Crystal record: YGaTe2 (Amm2)

YGaTe2 was built from YAlTe2 (Pm) by replacing Al by Ga.

PBEsol: plane-wave DFT (Quantum ESPRESSO), gave the structure
HSE06: hybrid DFT (VASP), relaxed for itself
PET-MAD-S 1.6: machine-learned potential, relaxed for itself
r2SCAN: meta-GGA DFT (VASP), relaxed for itself

Computing times, on virtual CPUs of a shared Intel Xeon server
Method | k-points | One run
PBEsol (Quantum ESPRESSO) | 7×7×5 | 3.8 min on 1 CPU
r2SCAN (VASP) | 7×7×5 | not given
MS-PBEl (VASP) | 7×7×5 | not given
HSEsol (VASP) | 4×4×3 | not given
HSE06 (VASP) | 4×4×3 | not given
PET-MAD-S 1.6 | n/a | under 1 s on 1 CPU
One run is the wall time to compute the 4-atom cell from scratch, at fixed geometry with those k-points, plus any analysis of its bands, orbitals and charges, which differs between methods. Semilocal runs correct the energies, forces and stresses of HSE06 (VASP) for a coarse k-mesh, and a single run's time leaves them out.

Spin-orbit coupling is left out of the properties listed below, though the crystal holds Te. The HSE06 k-mesh is coarse, which can put its gap about 0.1 eV off. A review of the runs doubts the volume per atom and band gap from r2SCAN (VASP) and MS-PBEl (VASP), as this method may have relaxed the cell to another structure than the given one.

data_YGaTe2
_symmetry_space_group_name_H-M 'Amm2'
_symmetry_Int_Tables_number 38
_cell_length_a 4.3
_cell_length_b 4.187
_cell_length_c 11.342
_cell_angle_alpha 90
_cell_angle_beta 90
_cell_angle_gamma 90
loop_
_atom_site_label
_atom_site_fract_x
_atom_site_fract_y
_atom_site_fract_z
Ga1 0.5 0 0.1704
Y1 0 0 0.984
Te1 0 0 0.6915
Te2 0.5 0 0.4065

At 0 K, PBEsol finds a vibration that is very soft or unstable, though r2SCAN finds no imaginary vibration at the zone centre.

Band gap (eV): PBEsol gives 0.17, HSE06 gives 0.57, r2SCAN gives 0.50
Formation energy (eV/atom): PBEsol gives −1.019, HSE06 gives −1.144, PET-MAD-S 1.6 gives −1.121, r2SCAN gives −1.126
Volume per atom (Å³): PBEsol gives 25.53, HSE06 gives 26.46, PET-MAD-S 1.6 gives 27.33, r2SCAN gives 26.85
Bulk modulus (GPa): PET-MAD-S 1.6 gives 49, r2SCAN gives 55
Harmonic-mean electron mass (m_e): HSE06 gives 0.116, r2SCAN gives 0.111
Harmonic-mean hole mass (m_e): r2SCAN gives 0.12
Shear modulus (GPa): PET-MAD-S 1.6 gives 29, r2SCAN gives 36
Debye temperature from elasticity (K): PET-MAD-S 1.6 gives 235, r2SCAN gives 262